Relaxed structures: La3Cu

In La3Cu, one La atom in 24 (15-fold site) was replaced by K, Sr or Lu. All runs used one cell of 32 atoms, in which the atoms and the lattice relaxed.

La3Cu (Pnma), relaxed in HSE06:
{"group": "Pnma", "cell": {"a": 7.228, "b": 10.563, "c": 6.821}, "sites": [["Cu", "4c", 0.1037, 0.75, 0.4297], ["La", "4c", 0.0167, 0.25, 0.1467], ["La", "8d", 0.1907, 0.0619, 0.677]]}

K substituting for La (15-fold site) in La3Cu (Pnma), 1 in 24, relaxed in r2SCAN:
32
Lattice="-7.1728 0 -6.72 7.2338 0 -6.7876 0 -10.4282 0" pbc="T T T"
K 0.107 -7.821 -12.599
La -1.263 -4.587 -11.277
La -1.263 -0.627 -11.277
Cu 0.879 -2.607 -10.693
Cu -0.832 -7.821 -9.557
La 3.55 -2.607 -9.161
La -3.654 -2.607 -9.115
La 1.308 -9.8 -8.928
La 1.308 -5.842 -8.928
La 4.852 -9.844 -8.024
La 4.852 -5.798 -8.024
La -2.28 -9.829 -7.9
La -2.28 -5.813 -7.9
La -0.034 -2.607 -7.772
Cu -4.31 -7.821 -7.331
Cu 2.832 -7.821 -7.234
Cu -2.732 -2.607 -6.253
Cu 4.462 -2.607 -6.253
La 0.15 -7.821 -5.794
La 2.382 -4.603 -5.575
La 2.382 -0.611 -5.575
La -4.817 -4.592 -5.547
La -4.817 -0.623 -5.547
La -1.24 -4.561 -4.556
La -1.24 -0.653 -4.556
La -3.426 -7.821 -4.372
La 3.614 -7.821 -4.297
Cu 0.877 -2.607 -3.826
Cu -0.829 -7.821 -2.929
La 1.267 -9.817 -2.197
La 1.267 -5.825 -2.197
La -0.094 -2.607 -0.924

K substituting for La (15-fold site) in La3Cu (Pnma), 1 in 24, relaxed in PBEsol:
32
Lattice="-7.0985 0 -6.4725 7.1401 0 -6.5176 0 -10.224 0" pbc="T T T"
K 0.141 -7.668 -12.123
La -1.294 -4.512 -10.77
La -1.294 -0.6 -10.77
Cu 0.844 -2.556 -10.334
Cu -0.817 -7.668 -9.113
La -3.711 -2.556 -8.772
La 3.409 -2.556 -8.802
La 1.315 -9.64 -8.634
La 1.315 -5.695 -8.634
La 4.826 -9.694 -7.661
La 4.826 -5.641 -7.661
La -2.23 -9.684 -7.517
La -2.23 -5.652 -7.517
La -0.116 -2.556 -7.454
Cu -4.262 -7.668 -7.138
Cu 2.814 -7.668 -7.016
Cu -2.697 -2.556 -5.951
Cu 4.383 -2.556 -5.948
La 0.209 -7.668 -5.577
La 2.315 -4.559 -5.424
La -4.799 -4.515 -5.42
La -4.799 -0.597 -5.42
La 2.315 -0.553 -5.424
La -1.267 -4.513 -4.293
La -1.267 -0.599 -4.293
La -3.373 -7.668 -4.218
La 3.665 -7.668 -4.11
Cu 0.851 -2.556 -3.779
Cu -0.826 -7.668 -2.781
La 1.301 -9.658 -2.19
La 1.301 -5.678 -2.19
La -0.182 -2.556 -0.911

K substituting for La (15-fold site) in La3Cu (Pnma), 1 in 24, relaxed in HSE06:
32
Lattice="-7.2535 0 -6.8225 7.3096 0 -6.8852 0 -10.5187 0" pbc="T T T"
K 0.16 -7.889 -12.763
La -1.355 -4.616 -11.449
La -1.355 -0.643 -11.449
Cu 0.81 -2.63 -10.836
Cu -0.776 -7.889 -9.743
La 3.549 -2.63 -9.302
La -3.709 -2.63 -9.241
La 1.414 -9.862 -9.037
La 1.414 -5.916 -9.037
La 4.981 -9.927 -8.122
La 4.981 -5.851 -8.122
La -2.254 -9.87 -8.026
La -2.254 -5.908 -8.026
La -0.084 -2.63 -7.905
Cu -4.33 -7.889 -7.364
Cu 2.93 -7.889 -7.335
Cu -2.843 -2.63 -6.377
Cu 4.459 -2.63 -6.382
La 0.194 -7.889 -5.852
La -4.958 -4.611 -5.637
La 2.337 -4.608 -5.643
La 2.337 -0.651 -5.643
La -4.958 -0.649 -5.637
La -1.344 -4.583 -4.659
La -1.344 -0.677 -4.659
La -3.393 -7.889 -4.403
La 3.673 -7.889 -4.4
Cu 0.806 -2.63 -3.855
Cu -0.775 -7.889 -2.984
La 1.352 -9.883 -2.242
La 1.352 -5.895 -2.242
La -0.123 -2.63 -0.953

Sr substituting for La (15-fold site) in La3Cu (Pnma), 1 in 24, relaxed in r2SCAN:
32
Lattice="-7.1708 0 -6.7162 7.2141 0 -6.7638 0 -10.4782 0" pbc="T T T"
Sr 0.141 -7.859 -12.545
La -1.307 -4.573 -11.249
La -1.307 -0.667 -11.249
Cu 0.848 -2.62 -10.653
Cu -0.813 -7.859 -9.596
La -3.687 -2.62 -9.092
La 3.511 -2.62 -9.142
La 1.328 -9.821 -8.934
La 1.328 -5.897 -8.934
La 4.877 -9.883 -7.994
La 4.877 -5.835 -7.994
La -2.25 -9.859 -7.898
La -2.25 -5.859 -7.898
La -0.069 -2.62 -7.755
Cu -4.314 -7.859 -7.291
Cu 2.832 -7.859 -7.223
Cu 4.404 -2.62 -6.252
Cu -2.748 -2.62 -6.234
La 0.126 -7.859 -5.744
La 2.324 -4.623 -5.571
La 2.324 -0.616 -5.571
La -4.848 -4.593 -5.542
La -4.848 -0.646 -5.542
La -1.268 -4.586 -4.542
La -1.268 -0.653 -4.542
La -3.433 -7.859 -4.37
La 3.632 -7.859 -4.309
Cu 0.843 -2.62 -3.842
Cu -0.79 -7.859 -2.846
La 1.309 -9.857 -2.188
La 1.309 -5.86 -2.188
La -0.117 -2.62 -0.949

Sr substituting for La (15-fold site) in La3Cu (Pnma), 1 in 24, relaxed in PBEsol:
32
Lattice="-7.0918 0 -6.4724 7.1124 0 -6.4946 0 -10.2616 0" pbc="T T T"
Sr 0.165 -7.696 -12.08
La -1.33 -4.509 -10.746
La -1.33 -0.622 -10.746
Cu 0.816 -2.565 -10.307
Cu -0.81 -7.696 -9.157
La -3.732 -2.565 -8.757
La 3.37 -2.565 -8.783
La 1.321 -9.662 -8.641
La 1.321 -5.73 -8.641
La 4.831 -9.722 -7.626
La 4.831 -5.671 -7.626
La -2.207 -9.701 -7.517
La -2.207 -5.691 -7.517
La -0.152 -2.565 -7.448
Cu -4.273 -7.696 -7.093
Cu 2.795 -7.696 -7.007
Cu -2.711 -2.565 -5.934
Cu 4.338 -2.565 -5.942
La 0.187 -7.696 -5.534
La 2.262 -4.569 -5.428
La -4.818 -4.522 -5.424
La -4.818 -0.609 -5.424
La 2.262 -0.562 -5.428
La -1.288 -4.535 -4.284
La -1.288 -0.596 -4.284
La -3.36 -7.696 -4.207
La 3.658 -7.696 -4.126
Cu 0.82 -2.565 -3.785
Cu -0.785 -7.696 -2.693
La 1.328 -9.696 -2.181
La 1.328 -5.697 -2.181
La -0.191 -2.565 -0.925

Sr substituting for La (15-fold site) in La3Cu (Pnma), 1 in 24, relaxed in HSE06:
32
Lattice="-7.2481 0 -6.8131 7.2854 0 -6.8545 0 -10.5681 0" pbc="T T T"
Sr 0.179 -7.926 -12.711
La -1.389 -4.619 -11.428
La -1.389 -0.665 -11.428
Cu 0.776 -2.642 -10.779
Cu -0.768 -7.926 -9.764
La 3.514 -2.642 -9.261
La -3.73 -2.642 -9.224
La 1.414 -9.882 -9.038
La 1.414 -5.97 -9.038
La 4.999 -9.953 -8.102
La 4.999 -5.9 -8.102
La -2.231 -9.912 -8.02
La -2.231 -5.94 -8.02
La -0.102 -2.642 -7.875
Cu -4.328 -7.926 -7.341
Cu 2.923 -7.926 -7.297
Cu -2.849 -2.642 -6.36
Cu 4.404 -2.642 -6.361
La 0.154 -7.926 -5.814
La -4.977 -4.611 -5.607
La 2.286 -4.636 -5.637
La -4.977 -0.673 -5.607
La 2.286 -0.648 -5.637
La -1.354 -4.604 -4.638
La -1.354 -0.68 -4.638
La -3.418 -7.926 -4.418
La 3.681 -7.926 -4.38
Cu 0.789 -2.642 -3.863
Cu -0.736 -7.926 -2.914
La 1.376 -9.935 -2.207
La 1.376 -5.918 -2.207
La -0.142 -2.642 -0.968

Lu substituting for La (15-fold site) in La3Cu (Pnma), 1 in 24, relaxed in r2SCAN:
32
Lattice="-7.1619 0 -6.722 7.1255 0 -6.6817 0 -10.4303 0" pbc="T T T"
Lu 0.208 -7.823 -12.43
La -1.33 -4.642 -11.258
La -1.33 -0.573 -11.258
Cu 0.745 -2.608 -10.579
Cu -0.746 -7.823 -9.753
La -3.691 -2.608 -9.092
La 3.427 -2.608 -9.038
La 1.287 -9.802 -8.872
La 1.287 -5.843 -8.872
La -2.27 -9.766 -7.92
La -2.27 -5.88 -7.92
La 4.902 -9.751 -7.78
La 4.902 -5.894 -7.78
La -0.155 -2.608 -7.698
Cu -4.406 -7.823 -7.157
Cu 2.714 -7.823 -7.205
Cu -2.782 -2.608 -6.223
Cu 4.343 -2.608 -6.156
La 0.029 -7.823 -5.728
La -4.879 -4.59 -5.558
La -4.879 -0.625 -5.558
La 2.224 -4.59 -5.535
La 2.224 -0.625 -5.535
La -1.334 -4.596 -4.495
La -1.334 -0.619 -4.495
La 3.665 -7.823 -4.356
La -3.568 -7.823 -4.314
Cu 0.768 -2.608 -3.829
Cu -0.793 -7.823 -2.873
La 1.293 -9.792 -2.116
La 1.293 -5.854 -2.116
La -0.121 -2.608 -0.959

Lu substituting for La (15-fold site) in La3Cu (Pnma), 1 in 24, relaxed in PBEsol:
32
Lattice="-7.0711 0 -6.4661 7.0304 0 -6.4222 0 -10.2184 0" pbc="T T T"
Lu 0.212 -7.664 -11.973
La -1.33 -4.578 -10.742
La -1.33 -0.531 -10.742
Cu 0.742 -2.555 -10.225
Cu -0.747 -7.664 -9.283
La -3.723 -2.555 -8.741
La 3.309 -2.555 -8.687
La 1.301 -9.645 -8.599
La 1.301 -5.683 -8.599
La -2.213 -9.611 -7.536
La -2.213 -5.717 -7.536
La 4.856 -9.616 -7.417
La 4.856 -5.712 -7.417
La -0.212 -2.555 -7.386
Cu -4.365 -7.664 -6.963
Cu 2.697 -7.664 -6.996
Cu -2.743 -2.555 -5.907
Cu 4.28 -2.555 -5.838
La 0.114 -7.664 -5.504
La -4.855 -4.525 -5.442
La 2.177 -4.542 -5.384
La -4.855 -0.584 -5.442
La 2.177 -0.567 -5.384
La -3.458 -7.664 -4.16
La 3.696 -7.664 -4.192
La -1.351 -4.55 -4.24
La -1.351 -0.559 -4.24
Cu 0.752 -2.555 -3.765
Cu -0.797 -7.664 -2.676
La 1.309 -9.635 -2.131
La 1.309 -5.692 -2.131
La -0.196 -2.555 -0.932

Lu substituting for La (15-fold site) in La3Cu (Pnma), 1 in 24, relaxed in HSE06:
32
Lattice="-7.2305 0 -6.8108 7.2024 0 -6.7791 0 -10.5149 0" pbc="T T T"
Lu 0.222 -7.886 -12.639
La -1.391 -4.683 -11.415
La -1.391 -0.574 -11.415
Cu 0.703 -2.629 -10.71
Cu -0.712 -7.886 -9.926
La -3.732 -2.629 -9.213
La 3.441 -2.629 -9.152
La 1.358 -9.85 -8.98
La 1.358 -5.922 -8.98
La -2.242 -9.83 -8.035
La -2.242 -5.942 -8.035
La 5.009 -9.826 -7.933
La 5.009 -5.946 -7.933
La -0.172 -2.629 -7.825
Cu 2.815 -7.886 -7.254
Cu -4.396 -7.886 -7.236
Cu -2.872 -2.629 -6.333
Cu 4.358 -2.629 -6.257
La 0.059 -7.886 -5.797
La -4.989 -4.622 -5.602
La 2.204 -4.609 -5.607
La -4.989 -0.635 -5.602
La 2.204 -0.648 -5.607
La -1.392 -4.606 -4.587
La -1.392 -0.652 -4.587
La -3.548 -7.886 -4.383
La 3.693 -7.886 -4.387
Cu 0.736 -2.629 -3.853
Cu -0.733 -7.886 -2.924
La 1.357 -9.872 -2.132
La 1.357 -5.901 -2.132
La -0.138 -2.629 -0.966
